Relaxed structures: YRh4B4

The amount of Ag in YRh4B4 was varied, by putting it in place of one Rh atom in cells of 36 and 18 atoms. In each cell the atoms and the lattice relaxed.

YRh4B4 (P42/nmc), relaxed in HISS:
{"group": "P4_2/nmc", "origin": 2, "cell": {"a": 5.27, "c": 7.362}, "sites": [["B", "8g", 0.0776, 0.25, 0.0992], ["Rh", "8g", 0.0014, 0.75, 0.6031], ["Y", "2a", 0.25, 0.75, 0.25]]}

Ag substituting for Rh in YRh4B4 (P42/nmc), 6.25% Ag, relaxed in r2SCAN:
36
Lattice="-5.3281 5.3076 0.0019 5.3281 5.3076 0.0019 0 5.3049 -7.452" pbc="T T T"
Rh 0.037 6.626 -6.367
Rh 0.013 9.293 -6.373
B -3.565 10.493 -6.412
B -1.763 10.493 -6.412
Rh -0.037 11.934 -6.365
Rh -0.013 14.601 -6.372
B 1.75 10.625 -6.33
B 3.579 10.625 -6.33
B -4.385 7.943 -4.866
B -0.943 7.943 -4.866
Rh -2.664 6.633 -4.825
Ag 2.664 6.593 -4.772
B 0.808 8.04 -4.807
B 4.52 8.04 -4.807
Rh -2.664 9.267 -4.802
Rh 2.664 9.27 -4.822
Y -0.032 5.311 -3.718
Y 0.032 10.618 -3.716
B -2.664 6.22 -2.611
Rh -3.988 7.979 -2.647
Rh -1.34 7.979 -2.647
Rh 1.331 7.974 -2.636
Rh 3.997 7.974 -2.636
B -2.664 9.749 -2.604
B 2.664 9.733 -2.623
B 2.664 6.247 -2.45
B 0.012 1.751 -1.116
B -0.005 3.554 -1.132
Rh -4.002 5.315 -1.094
Rh -1.326 5.315 -1.094
B -0.012 7.059 -1.115
B 0.005 8.861 -1.13
Rh 1.319 5.3 -1.047
Rh 4.009 5.3 -1.047
Y 2.664 7.935 0.001
Y -2.664 7.971 -0.026

Ag substituting for Rh in YRh4B4 (P42/nmc), 6.25% Ag, relaxed in PBEsol:
36
Lattice="-5.3006 5.2822 0.0006 5.3006 5.2822 0.0006 0 5.2814 -7.4045" pbc="T T T"
Y 2.65 13.18 -7.402
B -3.551 10.45 -6.364
B -1.75 10.45 -6.364
Rh 0.036 6.595 -6.332
Rh 0.017 9.247 -6.338
B 1.74 10.579 -6.288
B 3.56 10.579 -6.288
Rh -0.036 11.877 -6.331
Rh -0.017 14.53 -6.337
Rh -2.65 6.602 -4.784
B -4.365 7.906 -4.838
B -0.935 7.906 -4.838
B 0.816 7.998 -4.779
B 4.485 7.998 -4.779
Rh -2.65 9.227 -4.77
Rh 2.65 9.228 -4.785
Ag 2.65 6.563 -4.744
Y -0.029 5.286 -3.696
Y 0.029 10.568 -3.695
B -2.65 6.196 -2.591
Rh -3.97 7.943 -2.638
Rh -1.331 7.943 -2.638
Rh 1.325 7.939 -2.623
Rh 3.976 7.939 -2.623
B -2.65 9.699 -2.588
B 2.65 9.686 -2.608
B 2.65 6.222 -2.445
B 0.012 1.739 -1.112
B -0.003 3.537 -1.123
Rh -3.98 5.286 -1.085
Rh -1.321 5.286 -1.085
B -0.012 7.022 -1.112
B 0.003 8.819 -1.123
Rh 1.314 5.274 -1.043
Rh 3.987 5.274 -1.043
Y -2.65 7.934 -0.029

Ag substituting for Rh in YRh4B4 (P42/nmc), 6.25% Ag, relaxed in HSE06:
36
Lattice="-5.3074 5.2865 0.0029 5.3074 5.2865 0.0029 0 5.2825 -7.4176" pbc="T T T"
B -3.557 10.421 -6.383
B -1.75 10.421 -6.383
Rh 0.044 6.596 -6.339
Rh 0.024 9.254 -6.337
B 1.729 10.59 -6.292
B 3.578 10.59 -6.292
Rh -0.044 11.882 -6.336
Rh -0.024 14.54 -6.334
Rh -2.654 6.609 -4.812
B -4.358 7.906 -4.848
B -0.95 7.906 -4.848
B 0.802 8.008 -4.79
B 4.505 8.008 -4.79
Rh -2.654 9.222 -4.778
Rh 2.654 9.237 -4.807
Ag 2.654 6.56 -4.745
Y -0.034 5.293 -3.7
Y 0.034 10.579 -3.697
B -2.654 6.211 -2.592
Rh -3.973 7.952 -2.621
Rh -1.335 7.952 -2.621
Rh 1.325 7.955 -2.618
Rh 3.982 7.955 -2.618
B -2.654 9.713 -2.589
B 2.654 9.696 -2.614
B 2.654 6.238 -2.423
B 0.002 1.732 -1.118
B -0.017 3.549 -1.129
Rh -3.986 5.306 -1.095
Rh -1.321 5.306 -1.095
B -0.002 7.019 -1.115
B 0.017 8.836 -1.126
Rh 1.314 5.266 -1.041
Rh 3.994 5.266 -1.041
Y -2.654 7.933 -0.021
Y 2.654 7.898 -0.001

Ag substituting for Rh in YRh4B4 (P42/nmc), 12.5% Ag, relaxed in r2SCAN:
18
Lattice="5.3495 0 0 0 5.3035 0.0064 0 0.0092 7.4944" pbc="T T T"
B 1.771 5.206 1.047
B 3.579 5.206 1.047
Rh 0 1.329 1.093
Rh 0 3.992 1.077
B 0.859 2.734 2.64
B 4.49 2.734 2.64
Rh 2.675 3.939 2.642
Ag 2.675 1.272 2.697
Y 0 0.011 3.754
Rh 1.336 2.689 4.85
Rh 4.014 2.689 4.85
B 2.675 4.459 4.853
B 2.675 0.958 5.012
B 0 1.755 6.381
B 0 3.556 6.359
Rh 1.327 5.308 6.42
Rh 4.022 5.308 6.42
Y 2.675 2.631 7.481

Ag substituting for Rh in YRh4B4 (P42/nmc), 12.5% Ag, relaxed in PBEsol:
18
Lattice="5.3209 0 0 0 5.2784 0.004 0 0.0059 7.4392" pbc="T T T"
B 1.757 5.188 1.049
B 3.564 5.188 1.049
Rh 0 1.318 1.077
Rh 0 3.965 1.063
B 0.86 2.712 2.618
B 4.46 2.712 2.618
Rh 2.66 3.927 2.631
Ag 2.66 1.27 2.676
Y 0 0.008 3.724
Rh 1.327 2.676 4.808
Rh 3.994 2.676 4.808
B 2.66 4.431 4.817
B 2.66 0.958 4.969
B 0 1.74 6.33
B 0 3.536 6.311
Rh 1.322 5.277 6.371
Rh 3.999 5.277 6.371
Y 2.66 2.621 7.425

Ag substituting for Rh in YRh4B4 (P42/nmc), 12.5% Ag, relaxed in HISS:
18
Lattice="5.3161 0 0 0 5.2665 0.0137 0 0.0196 7.4452" pbc="T T T"
B 1.751 5.148 1.041
B 3.565 5.148 1.041
Rh 0 1.315 1.086
Rh 0 3.962 1.077
B 0.852 2.721 2.622
B 4.464 2.721 2.622
Rh 2.658 3.909 2.622
Ag 2.658 1.261 2.681
Y 0 0.013 3.728
Rh 1.326 2.683 4.841
Rh 3.99 2.683 4.841
B 2.658 4.432 4.83
B 2.658 0.969 4.986
B 0 1.751 6.344
B 0 3.566 6.311
Rh 1.318 0.025 6.368
Rh 3.998 0.025 6.368
Y 2.658 2.619 7.435

Ag substituting for Rh in YRh4B4 (P42/nmc), 12.5% Ag, relaxed in HSE06:
18
Lattice="5.3305 0 0 0 5.2827 0.0123 0 0.0175 7.4627" pbc="T T T"
B 1.756 5.17 1.046
B 3.575 5.17 1.046
Rh 0 1.318 1.09
Rh 0 3.971 1.076
B 0.857 2.727 2.63
B 4.474 2.727 2.63
Rh 2.665 3.924 2.631
Ag 2.665 1.267 2.684
Y 0 0.011 3.737
Rh 1.33 2.687 4.844
Rh 4.001 2.687 4.844
B 2.665 4.442 4.841
B 2.665 0.969 4.996
B 0 3.57 6.326
Rh 1.323 0.021 6.384
Rh 4.008 0.021 6.384
B 0 1.756 6.359
Y 2.665 2.632 7.451
